Relaxed structures: Hf2Sn3S6Se4

Hydrostatic pressure was applied to Hf2Sn3S6Se4. The atoms and the lattice relaxed at each pressure.

Hf2Sn3S6Se4 (P3m1), relaxed in HSE06+D3 (VASP):
{"group": "P3m1", "cell": {"a": 3.693, "c": 30.918}, "sites": [["Hf", "1a", 0, 0, 0.2063], ["Hf", "1a", 0, 0, 0.3983], ["S", "1b", "1/3", "2/3", 0.2508], ["S", "1b", "1/3", "2/3", 0.6461], ["S", "1c", "2/3", "1/3", 0.3537], ["S", "1c", "2/3", "1/3", 0.5533], ["S", "1c", "2/3", "1/3", 0.7483], ["S", "1c", "2/3", "1/3", 0.9509], ["Se", "1b", "1/3", "2/3", 0.0492], ["Se", "1b", "1/3", "2/3", 0.4498], ["Se", "1b", "1/3", "2/3", 0.8465], ["Se", "1c", "2/3", "1/3", 0.1547], ["Sn", "1a", 0, 0, 0.5997], ["Sn", "1a", 0, 0, 0.7949], ["Sn", "1a", 0, 0, 0.9976]]}

Hf2Sn3S6Se4 (P3m1), relaxed in rev-vdW-DF2 (VASP):
{"group": "P3m1", "cell": {"a": 3.717, "c": 29.878}, "sites": [["Hf", "1a", 0, 0, 0.2075], ["Hf", "1a", 0, 0, 0.3982], ["S", "1b", "1/3", "2/3", 0.2535], ["S", "1b", "1/3", "2/3", 0.6488], ["S", "1c", "2/3", "1/3", 0.352], ["S", "1c", "2/3", "1/3", 0.5502], ["S", "1c", "2/3", "1/3", 0.7445], ["S", "1c", "2/3", "1/3", 0.9476], ["Se", "1b", "1/3", "2/3", 0.0521], ["Se", "1b", "1/3", "2/3", 0.4521], ["Se", "1b", "1/3", "2/3", 0.8489], ["Se", "1c", "2/3", "1/3", 0.1534], ["Sn", "1a", 0, 0, 0.5996], ["Sn", "1a", 0, 0, 0.7941], ["Sn", "1a", 0, 0, 0.9973]]}

Hf2Sn3S6Se4 (P3m1), relaxed in r2SCAN+D3(BJ) (VASP):
{"group": "P3m1", "cell": {"a": 3.702, "c": 30.171}, "sites": [["Hf", "1a", 0, 0, 0.2073], ["Hf", "1a", 0, 0, 0.398], ["S", "1b", "1/3", "2/3", 0.2527], ["S", "1b", "1/3", "2/3", 0.6475], ["S", "1c", "2/3", "1/3", 0.3524], ["S", "1c", "2/3", "1/3", 0.5515], ["S", "1c", "2/3", "1/3", 0.7461], ["S", "1c", "2/3", "1/3", 0.9494], ["Se", "1b", "1/3", "2/3", 0.0509], ["Se", "1b", "1/3", "2/3", 0.4507], ["Se", "1b", "1/3", "2/3", 0.8476], ["Se", "1c", "2/3", "1/3", 0.1544], ["Sn", "1a", 0, 0, 0.5996], ["Sn", "1a", 0, 0, 0.7943], ["Sn", "1a", 0, 0, 0.9976]]}

Hf2Sn3S6Se4 (P3m1), relaxed in SCAN+rVV10 (VASP):
{"group": "P3m1", "cell": {"a": 3.698, "c": 30.377}, "sites": [["Hf", "1a", 0, 0, 0.2067], ["Hf", "1a", 0, 0, 0.3969], ["S", "1b", "1/3", "2/3", 0.2516], ["S", "1b", "1/3", "2/3", 0.6465], ["S", "1c", "2/3", "1/3", 0.3518], ["S", "1c", "2/3", "1/3", 0.5511], ["S", "1c", "2/3", "1/3", 0.7476], ["S", "1c", "2/3", "1/3", 0.9506], ["Se", "1b", "1/3", "2/3", 0.0517], ["Se", "1b", "1/3", "2/3", 0.4493], ["Se", "1b", "1/3", "2/3", 0.8486], ["Se", "1c", "2/3", "1/3", 0.1543], ["Sn", "1a", 0, 0, 0.5989], ["Sn", "1a", 0, 0, 0.7956], ["Sn", "1a", 0, 0, 0.9986]]}

Hf2Sn3S6Se4 (P3m1), at 1 GPa, relaxed in HSE06+D3 (VASP):
{"group": "P3m1", "cell": {"a": 3.676, "c": 29.896}, "sites": [["Hf", "1a", 0, 0, 0.2064], ["Hf", "1a", 0, 0, 0.3984], ["S", "1b", "1/3", "2/3", 0.2524], ["S", "1b", "1/3", "2/3", 0.6479], ["S", "1c", "2/3", "1/3", 0.3523], ["S", "1c", "2/3", "1/3", 0.5519], ["S", "1c", "2/3", "1/3", 0.7465], ["S", "1c", "2/3", "1/3", 0.9489], ["Se", "1b", "1/3", "2/3", 0.0505], ["Se", "1b", "1/3", "2/3", 0.4518], ["Se", "1b", "1/3", "2/3", 0.8481], ["Se", "1c", "2/3", "1/3", 0.1529], ["Sn", "1a", 0, 0, 0.6], ["Sn", "1a", 0, 0, 0.7948], ["Sn", "1a", 0, 0, 0.9972]]}

Hf2Sn3S6Se4 (P3m1), at 1 GPa, relaxed in rev-vdW-DF2 (VASP):
{"group": "P3m1", "cell": {"a": 3.702, "c": 29.205}, "sites": [["Hf", "1a", 0, 0, 0.2074], ["Hf", "1a", 0, 0, 0.3984], ["S", "1b", "1/3", "2/3", 0.2546], ["S", "1b", "1/3", "2/3", 0.6504], ["S", "1c", "2/3", "1/3", 0.3511], ["S", "1c", "2/3", "1/3", 0.5495], ["S", "1c", "2/3", "1/3", 0.7432], ["S", "1c", "2/3", "1/3", 0.946], ["Se", "1b", "1/3", "2/3", 0.0529], ["Se", "1b", "1/3", "2/3", 0.4537], ["Se", "1b", "1/3", "2/3", 0.85], ["Se", "1c", "2/3", "1/3", 0.152], ["Sn", "1a", 0, 0, 0.6], ["Sn", "1a", 0, 0, 0.7939], ["Sn", "1a", 0, 0, 0.9969]]}

Hf2Sn3S6Se4 (P3m1), at 1 GPa, relaxed in r2SCAN+D3(BJ) (VASP):
{"group": "P3m1", "cell": {"a": 3.687, "c": 29.481}, "sites": [["Hf", "1a", 0, 0, 0.2073], ["Hf", "1a", 0, 0, 0.3983], ["S", "1b", "1/3", "2/3", 0.2538], ["S", "1b", "1/3", "2/3", 0.6488], ["S", "1c", "2/3", "1/3", 0.3516], ["S", "1c", "2/3", "1/3", 0.5506], ["S", "1c", "2/3", "1/3", 0.7449], ["S", "1c", "2/3", "1/3", 0.9478], ["Se", "1b", "1/3", "2/3", 0.0517], ["Se", "1b", "1/3", "2/3", 0.4523], ["Se", "1b", "1/3", "2/3", 0.8488], ["Se", "1c", "2/3", "1/3", 0.1531], ["Sn", "1a", 0, 0, 0.5998], ["Sn", "1a", 0, 0, 0.7943], ["Sn", "1a", 0, 0, 0.9972]]}

Hf2Sn3S6Se4 (P3m1), at 1 GPa, relaxed in SCAN+rVV10 (VASP):
{"group": "P3m1", "cell": {"a": 3.685, "c": 29.563}, "sites": [["Hf", "1a", 0, 0, 0.2077], ["Hf", "1a", 0, 0, 0.3978], ["S", "1b", "1/3", "2/3", 0.2539], ["S", "1b", "1/3", "2/3", 0.6477], ["S", "1c", "2/3", "1/3", 0.3515], ["S", "1c", "2/3", "1/3", 0.5494], ["S", "1c", "2/3", "1/3", 0.7453], ["S", "1c", "2/3", "1/3", 0.9486], ["Se", "1b", "1/3", "2/3", 0.0525], ["Se", "1b", "1/3", "2/3", 0.4515], ["Se", "1b", "1/3", "2/3", 0.8491], ["Se", "1c", "2/3", "1/3", 0.1538], ["Sn", "1a", 0, 0, 0.5986], ["Sn", "1a", 0, 0, 0.7947], ["Sn", "1a", 0, 0, 0.998]]}

Hf2Sn3S6Se4 (P3m1), at 2 GPa, relaxed in HSE06+D3 (VASP):
{"group": "P3m1", "cell": {"a": 3.662, "c": 29.254}, "sites": [["Hf", "1a", 0, 0, 0.2064], ["Hf", "1a", 0, 0, 0.3986], ["S", "1b", "1/3", "2/3", 0.2535], ["S", "1b", "1/3", "2/3", 0.6492], ["S", "1c", "2/3", "1/3", 0.3513], ["S", "1c", "2/3", "1/3", 0.551], ["S", "1c", "2/3", "1/3", 0.7452], ["S", "1c", "2/3", "1/3", 0.9475], ["Se", "1b", "1/3", "2/3", 0.0515], ["Se", "1b", "1/3", "2/3", 0.4531], ["Se", "1b", "1/3", "2/3", 0.8491], ["Se", "1c", "2/3", "1/3", 0.1517], ["Sn", "1a", 0, 0, 0.6002], ["Sn", "1a", 0, 0, 0.7946], ["Sn", "1a", 0, 0, 0.997]]}

Hf2Sn3S6Se4 (P3m1), at 2 GPa, relaxed in rev-vdW-DF2 (VASP):
{"group": "P3m1", "cell": {"a": 3.687, "c": 28.738}, "sites": [["Hf", "1a", 0, 0, 0.2074], ["Hf", "1a", 0, 0, 0.3987], ["S", "1b", "1/3", "2/3", 0.2554], ["S", "1b", "1/3", "2/3", 0.6515], ["S", "1c", "2/3", "1/3", 0.3504], ["S", "1c", "2/3", "1/3", 0.549], ["S", "1c", "2/3", "1/3", 0.7422], ["S", "1c", "2/3", "1/3", 0.9448], ["Se", "1b", "1/3", "2/3", 0.0535], ["Se", "1b", "1/3", "2/3", 0.4548], ["Se", "1b", "1/3", "2/3", 0.8507], ["Se", "1c", "2/3", "1/3", 0.151], ["Sn", "1a", 0, 0, 0.6003], ["Sn", "1a", 0, 0, 0.7938], ["Sn", "1a", 0, 0, 0.9965]]}

Hf2Sn3S6Se4 (P3m1), at 2 GPa, relaxed in r2SCAN+D3(BJ) (VASP):
{"group": "P3m1", "cell": {"a": 3.673, "c": 28.995}, "sites": [["Hf", "1a", 0, 0, 0.2072], ["Hf", "1a", 0, 0, 0.3985], ["S", "1b", "1/3", "2/3", 0.2546], ["S", "1b", "1/3", "2/3", 0.6498], ["S", "1c", "2/3", "1/3", 0.3509], ["S", "1c", "2/3", "1/3", 0.5501], ["S", "1c", "2/3", "1/3", 0.7439], ["S", "1c", "2/3", "1/3", 0.9467], ["Se", "1b", "1/3", "2/3", 0.0523], ["Se", "1b", "1/3", "2/3", 0.4534], ["Se", "1b", "1/3", "2/3", 0.8494], ["Se", "1c", "2/3", "1/3", 0.1521], ["Sn", "1a", 0, 0, 0.6], ["Sn", "1a", 0, 0, 0.794], ["Sn", "1a", 0, 0, 0.9969]]}

Hf2Sn3S6Se4 (P3m1), at 2 GPa, relaxed in SCAN+rVV10 (VASP):
{"group": "P3m1", "cell": {"a": 3.672, "c": 29.068}, "sites": [["Hf", "1a", 0, 0, 0.2074], ["Hf", "1a", 0, 0, 0.3986], ["S", "1b", "1/3", "2/3", 0.2544], ["S", "1b", "1/3", "2/3", 0.6488], ["S", "1c", "2/3", "1/3", 0.3514], ["S", "1c", "2/3", "1/3", 0.5491], ["S", "1c", "2/3", "1/3", 0.7441], ["S", "1c", "2/3", "1/3", 0.9472], ["Se", "1b", "1/3", "2/3", 0.0528], ["Se", "1b", "1/3", "2/3", 0.4532], ["Se", "1b", "1/3", "2/3", 0.8496], ["Se", "1c", "2/3", "1/3", 0.1526], ["Sn", "1a", 0, 0, 0.5991], ["Sn", "1a", 0, 0, 0.7943], ["Sn", "1a", 0, 0, 0.9974]]}

Hf2Sn3S6Se4 (P3m1), at 3 GPa, relaxed in HSE06+D3 (VASP):
{"group": "P3m1", "cell": {"a": 3.648, "c": 28.791}, "sites": [["Hf", "1a", 0, 0, 0.2065], ["Hf", "1a", 0, 0, 0.3987], ["S", "1b", "1/3", "2/3", 0.2545], ["S", "1b", "1/3", "2/3", 0.6501], ["S", "1c", "2/3", "1/3", 0.3506], ["S", "1c", "2/3", "1/3", 0.5504], ["S", "1c", "2/3", "1/3", 0.7442], ["S", "1c", "2/3", "1/3", 0.9465], ["Se", "1b", "1/3", "2/3", 0.0521], ["Se", "1b", "1/3", "2/3", 0.4542], ["Se", "1b", "1/3", "2/3", 0.8498], ["Se", "1c", "2/3", "1/3", 0.1509], ["Sn", "1a", 0, 0, 0.6003], ["Sn", "1a", 0, 0, 0.7944], ["Sn", "1a", 0, 0, 0.9967]]}

Hf2Sn3S6Se4 (P3m1), at 3 GPa, relaxed in rev-vdW-DF2 (VASP):
{"group": "P3m1", "cell": {"a": 3.673, "c": 28.374}, "sites": [["Hf", "1a", 0, 0, 0.2073], ["Hf", "1a", 0, 0, 0.3988], ["S", "1b", "1/3", "2/3", 0.256], ["S", "1b", "1/3", "2/3", 0.6524], ["S", "1c", "2/3", "1/3", 0.3499], ["S", "1c", "2/3", "1/3", 0.5485], ["S", "1c", "2/3", "1/3", 0.7415], ["S", "1c", "2/3", "1/3", 0.9439], ["Se", "1b", "1/3", "2/3", 0.054], ["Se", "1b", "1/3", "2/3", 0.4557], ["Se", "1b", "1/3", "2/3", 0.8514], ["Se", "1c", "2/3", "1/3", 0.1502], ["Sn", "1a", 0, 0, 0.6005], ["Sn", "1a", 0, 0, 0.7937], ["Sn", "1a", 0, 0, 0.9963]]}

Hf2Sn3S6Se4 (P3m1), at 3 GPa, relaxed in r2SCAN+D3(BJ) (VASP):
{"group": "P3m1", "cell": {"a": 3.66, "c": 28.616}, "sites": [["Hf", "1a", 0, 0, 0.2072], ["Hf", "1a", 0, 0, 0.3986], ["S", "1b", "1/3", "2/3", 0.2552], ["S", "1b", "1/3", "2/3", 0.6507], ["S", "1c", "2/3", "1/3", 0.3504], ["S", "1c", "2/3", "1/3", 0.5496], ["S", "1c", "2/3", "1/3", 0.7432], ["S", "1c", "2/3", "1/3", 0.9458], ["Se", "1b", "1/3", "2/3", 0.0528], ["Se", "1b", "1/3", "2/3", 0.4543], ["Se", "1b", "1/3", "2/3", 0.8501], ["Se", "1c", "2/3", "1/3", 0.1513], ["Sn", "1a", 0, 0, 0.6002], ["Sn", "1a", 0, 0, 0.794], ["Sn", "1a", 0, 0, 0.9967]]}

Hf2Sn3S6Se4 (P3m1), at 3 GPa, relaxed in SCAN+rVV10 (VASP):
{"group": "P3m1", "cell": {"a": 3.659, "c": 28.682}, "sites": [["Hf", "1a", 0, 0, 0.2067], ["Hf", "1a", 0, 0, 0.3985], ["S", "1b", "1/3", "2/3", 0.2545], ["S", "1b", "1/3", "2/3", 0.6519], ["S", "1c", "2/3", "1/3", 0.3507], ["S", "1c", "2/3", "1/3", 0.5507], ["S", "1c", "2/3", "1/3", 0.7439], ["S", "1c", "2/3", "1/3", 0.9445], ["Se", "1b", "1/3", "2/3", 0.0515], ["Se", "1b", "1/3", "2/3", 0.4541], ["Se", "1b", "1/3", "2/3", 0.8507], ["Se", "1c", "2/3", "1/3", 0.151], ["Sn", "1a", 0, 0, 0.6014], ["Sn", "1a", 0, 0, 0.7947], ["Sn", "1a", 0, 0, 0.9953]]}
